Relaxed structures: Ga2AlSb3

Films of Ga2AlSb3 with (100) faces were cut to different thicknesses. Each has the bulk's composition, and bare surfaces. Indices refer to the conventional cell of the ordered crystal (I-4m2). On the cubic axes of the simpler crystal in which Al and Ga aren't told apart, (100) is of the type {110}. The in-plane lattice was held at the bulk's, and all atoms relaxed.

The (100) surface of Ga2AlSb3 (I-4m2), 4.4 Å film, relaxed in r2SCAN (VASP):
12
Lattice="4.3615 0 0 0 18.3629 0 0 0 15.2069" pbc="T T F"
Sb 0 10.935 6.209
Sb 0 17.084 6.201
Sb 0 4.83 6.287
Ga 2.181 11.992 7.272
Al 2.181 18.127 7.294
Ga 2.181 5.892 7.354
Ga 0 2.811 7.935
Al 0 8.945 7.913
Ga 0 15.074 7.852
Sb 2.181 14.012 8.92
Sb 2.181 1.754 8.998
Sb 2.181 7.902 9.006

The (100) surface of Ga2AlSb3 (I-4m2), 4.4 Å film, relaxed in PBE (GPAW):
12
Lattice="4.4076 0 0 0 18.5151 0 0 0 15.2069" pbc="T T F"
Sb 0 11.02 6.196
Sb 0 17.233 6.183
Sb 0 4.874 6.256
Ga 2.204 5.942 7.347
Ga 2.204 12.087 7.28
Al 2.204 18.274 7.292
Ga 0 2.83 7.927
Al 0 9.017 7.915
Ga 0 15.2 7.86
Sb 2.204 1.763 9.011
Sb 2.204 7.975 9.024
Sb 2.204 14.132 8.951

The (100) surface of Ga2AlSb3 (I-4m2), 6.6 Å film, relaxed in r2SCAN (VASP):
18
Lattice="4.3615 0 0 0 18.3629 0 0 0 17.4139" pbc="T T F"
Sb 0 4.551 6.277
Sb 0 10.692 6.275
Sb 0 16.787 6.262
Ga 2.181 5.886 6.955
Ga 2.181 12.009 6.978
Al 2.181 18.125 6.952
Sb 2.181 1.771 8.707
Ga 0 3.363 8.707
Sb 2.181 7.883 8.707
Al 0 9.474 8.707
Sb 2.181 14.022 8.707
Ga 0 15.607 8.707
Ga 2.181 12.009 10.436
Ga 2.181 5.886 10.458
Al 2.181 18.125 10.462
Sb 0 4.551 11.136
Sb 0 10.692 11.139
Sb 0 16.787 11.152

The (100) surface of Ga2AlSb3 (I-4m2), 6.6 Å film, relaxed in PBE (GPAW):
18
Lattice="4.4076 0 0 0 18.5151 0 0 0 17.4139" pbc="T T F"
Sb 0 4.587 6.249
Sb 0 16.937 6.239
Sb 0 10.761 6.252
Ga 2.204 5.934 6.941
Ga 2.204 12.095 6.963
Al 2.204 18.269 6.957
Sb 2.204 1.789 8.707
Ga 0 3.407 8.707
Sb 2.204 7.961 8.707
Al 0 9.564 8.707
Sb 2.204 14.139 8.707
Ga 0 15.755 8.707
Ga 2.204 5.934 10.473
Ga 2.204 12.095 10.451
Al 2.204 18.269 10.457
Sb 0 4.587 11.165
Sb 0 10.761 11.162
Sb 0 16.937 11.175

The (100) surface of Ga2AlSb3 (I-4m2), 8.8 Å film, relaxed in r2SCAN (VASP):
24
Lattice="4.3615 0 0 0 18.3629 0 0 0 19.6208" pbc="T T F"
Sb 0 10.705 6.24
Sb 0 4.551 6.264
Sb 0 16.772 6.252
Ga 2.181 5.817 7.068
Ga 2.181 11.948 7.074
Al 2.181 18.041 7.07
Ga 0 3.237 8.596
Al 0 9.37 8.576
Ga 0 15.476 8.601
Sb 2.181 1.692 8.787
Sb 2.181 7.814 8.781
Sb 2.181 13.936 8.797
Sb 0 4.754 10.823
Sb 0 10.873 10.834
Sb 0 16.996 10.84
Al 2.181 0.188 11.045
Ga 2.181 6.295 11.02
Ga 2.181 12.418 11.024
Ga 0 2.767 12.547
Al 0 8.859 12.551
Ga 0 14.998 12.553
Sb 2.181 1.524 13.381
Sb 2.181 7.59 13.369
Sb 2.181 13.733 13.357

The (100) surface of Ga2AlSb3 (I-4m2), 8.8 Å film, relaxed in PBE (GPAW):
24
Lattice="4.4076 0 0 0 18.5151 0 0 0 19.6208" pbc="T T F"
Sb 0 4.589 6.222
Sb 0 10.775 6.204
Sb 0 16.932 6.211
Ga 2.204 5.863 7.043
Ga 2.204 12.029 7.053
Al 2.204 18.188 7.063
Ga 0 3.268 8.581
Al 0 9.448 8.561
Ga 0 15.614 8.578
Sb 2.204 1.702 8.79
Sb 2.204 7.888 8.776
Sb 2.204 14.053 8.785
Sb 0 4.795 10.836
Sb 0 10.96 10.831
Sb 0 17.145 10.845
Ga 2.204 6.357 11.042
Ga 2.204 12.525 11.04
Al 2.204 0.19 11.06
Ga 0 2.772 12.568
Al 0 8.93 12.558
Ga 0 15.121 12.578
Sb 2.204 1.517 13.417
Sb 2.204 7.674 13.41
Sb 2.204 13.846 13.399
